Relaxed structures: MnRh2S4

In MnRh2S4, every Mn atom was replaced by Mg or Cr. Each began in the structure of MnRh2S4, and the atoms and the lattice relaxed within its symmetry.

MnRh2S4 (Fd-3m), spin-polarized, relaxed in PBEsol (VASP):
{"group": "Fd-3m", "origin": 2, "cell": {"a": 9.822}, "sites": [["Mn", "8a", 0.125, 0.125, 0.125], ["Rh", "16d", 0, 0, 0.5], ["S", "32e", 0.011, 0.011, 0.739]]}

MnRh2S4 (Fd-3m), spin-polarized, relaxed in vdW-DF2 (VASP):
{"group": "Fd-3m", "origin": 2, "cell": {"a": 10.27}, "sites": [["Mn", "8a", 0.125, 0.125, 0.125], ["Rh", "16d", 0, 0, 0.5], ["S", "32e", 0.0108, 0.0108, 0.7392]]}

MgRh2S4 (Fd-3m), relaxed in PBEsol (VASP):
{"group": "Fd-3m", "origin": 2, "cell": {"a": 10.049}, "sites": [["Mg", "8a", 0.125, 0.125, 0.125], ["Rh", "16d", 0, 0, 0.5], ["S", "32e", 0.0165, 0.0165, 0.7335]]}

MgRh2S4 (Fd-3m), relaxed in vdW-DF2 (VASP):
{"group": "Fd-3m", "origin": 2, "cell": {"a": 10.395}, "sites": [["Mg", "8a", 0.125, 0.125, 0.125], ["Rh", "16d", 0, 0, 0.5], ["S", "32e", 0.0137, 0.0137, 0.7363]]}

CrRh2S4 (Fd-3m), spin-polarized, relaxed in vdW-DF2 (VASP):
{"group": "Fd-3m", "origin": 2, "cell": {"a": 10.218}, "sites": [["Cr", "8a", 0.125, 0.125, 0.125], ["Rh", "16d", 0, 0, 0.5], ["S", "32e", 0.0085, 0.0085, 0.7415]]}

MgRh2S4 (Fd-3m), held on the lattice of MnRh2S4, relaxed in r2SCAN (VASP):
{"group": "Fd-3m", "origin": 2, "cell": {"a": 10.012}, "sites": [["Mg", "8a", 0.125, 0.125, 0.125], ["Rh", "16d", 0, 0, 0.5], ["S", "32e", 0.0146, 0.0146, 0.7354]]}

MgRh2S4 (Fd-3m), held on the lattice of MnRh2S4, relaxed in PBEsol (VASP):
{"group": "Fd-3m", "origin": 2, "cell": {"a": 9.822}, "sites": [["Mg", "8a", 0.125, 0.125, 0.125], ["Rh", "16d", 0, 0, 0.5], ["S", "32e", 0.0148, 0.0148, 0.7352]]}

MgRh2S4 (Fd-3m), held on the lattice of MnRh2S4, relaxed in vdW-DF2 (VASP):
{"group": "Fd-3m", "origin": 2, "cell": {"a": 10.27}, "sites": [["Mg", "8a", 0.125, 0.125, 0.125], ["Rh", "16d", 0, 0, 0.5], ["S", "32e", 0.013, 0.013, 0.737]]}
